Computed properties of Ge2RhSe2Te2 (C2/m)

Ge2RhSe2Te2 was built from Ge2PtSe2Te2 (C2/m) by replacing Pt by Sn, then replacing Sn by Rh.

Quantum ESPRESSO relaxed the cell in rev-vdW-DF2, with GBRV 1.5 ultrasoft PBE pseudopotentials, cutoffs of 60 Ry for the orbitals and 480 Ry for the density, and Gaussian smearing of 0.1 eV.

Computing times, on virtual CPUs of a shared Intel Xeon server
Method | k-points | One run
rev-vdW-DF2 (Quantum ESPRESSO) | 10×10×5 | 6.4 min on 16 CPUs
r2SCAN+rVV10 (VASP) | 10×10×5 | not given
mBEEF (VASP) | 10×10×5 | not given
One run is the wall time to compute the 7-atom cell from scratch, at fixed geometry with those k-points, plus any analysis of its bands, orbitals and charges, which differs between methods.

The density of states is a broadened average over interpolated bands, and can be 20% or more from the value at the Fermi level itself.

Property | rev-vdW-DF2
Formation energy (eV/atom) | −0.236
Volume per atom (Å³) | 24.29
Density of states at E_F (states/eV per atom) | 0.37

It has no band gap in rev-vdW-DF2, and the states at the Fermi level are mainly Se p and Te p.

Monoclinic, C2/m (No. 12), with a = 11.502 Å, b = 3.831 Å, c = 8.619 Å, β = 116.4°
Ge 4i (0.2343, 0, 0.192)
Se 4i (0.1838, 0, 0.601)
Te 4i (0.4703, 0, 0.193)
Rh 2a (0, 0, 0)